Relaxed structures: VAu4

Films of VAu4 with (110) faces were cut to different thicknesses. Each has the bulk's composition, and bare surfaces. Indices refer to the conventional cell of the ordered crystal (I4/m). On the cubic axes of the simpler crystal in which V and Au aren't told apart, (110) is of the type {210}. The in-plane lattice was held at the bulk's, and all atoms relaxed.

VAu4 (I4/m), spin-polarized, relaxed in PBEsol (VASP):
{"group": "I4/m", "cell": {"a": 6.399, "c": 3.977}, "sites": [["Au", "8h", 0.1037, 0.2948, 0.5], ["V", "2a", 0, 0, 0]]}

The (110) surface of VAu4 (I4/m), 4.5 Å film, spin-polarized, relaxed in PBEsol (VASP):
5
Lattice="3.9771 0 0 -1.9885 4.5247 0 0 0 16.6234" pbc="T T F"
Au 1.989 3.808 6.647
Au 0 1.912 7.334
V 1.989 0 8.312
Au 1.989 2.613 9.29
Au 0 0.717 9.976

The (110) surface of VAu4 (I4/m), 9.1 Å film, spin-polarized, relaxed in PBEsol (VASP):
10
Lattice="3.9771 0 0 -1.9885 4.5247 0 0 0 21.1729" pbc="T T F"
Au 1.989 3.811 6.624
Au 0 1.893 7.368
V 1.989 0.031 8.287
Au 1.989 2.692 9.211
Au 0 0.858 10.107
Au 0 3.667 11.065
Au 1.989 1.833 11.961
V 1.989 4.494 12.886
Au 0 2.631 13.805
Au 1.989 0.714 14.549

The (110) surface of VAu4 (I4/m), 13.6 Å film, spin-polarized, relaxed in PBEsol (VASP):
15
Lattice="3.9771 0 0 -1.9885 4.5247 0 0 0 25.7224" pbc="T T F"
Au 1.989 3.811 6.635
Au 0 1.897 7.374
V 1.989 0.039 8.297
Au 1.989 2.7 9.224
Au 0 0.869 10.111
Au 0 3.666 11.052
Au 1.989 1.804 11.996
V 0 0 12.861
Au 0 2.72 13.727
Au 1.989 0.858 14.671
Au 1.989 3.656 15.611
Au 0 1.825 16.499
V 0 4.485 17.426
Au 1.989 2.628 18.348
Au 0 0.714 19.087
